Relaxed structures: Mg2CdZnO4

In Mg2CdZnO4, every Cd atom was replaced by Co or Cu. Each began in the structure of Mg2CdZnO4, and the atoms and the lattice relaxed within its symmetry.

Mg2CoZnO4 (P4mm), held on the lattice of Mg2CdZnO4, spin-polarized, relaxed in PBEsol (VASP):
{"group": "P4mm", "cell": {"a": 3.107, "c": 8.784}, "sites": [["Co", "1b", 0.5, 0.5, 0.7498], ["Mg", "1a", 0, 0, 0.5032], ["Mg", "1b", 0.5, 0.5, 0.2482], ["O", "1a", 0, 0, 0.2519], ["O", "1a", 0, 0, 0.7492], ["O", "1b", 0.5, 0.5, 0.4999], ["O", "1b", 0.5, 0.5, 0.9995], ["Zn", "1a", 0, 0, 0.9983]]}
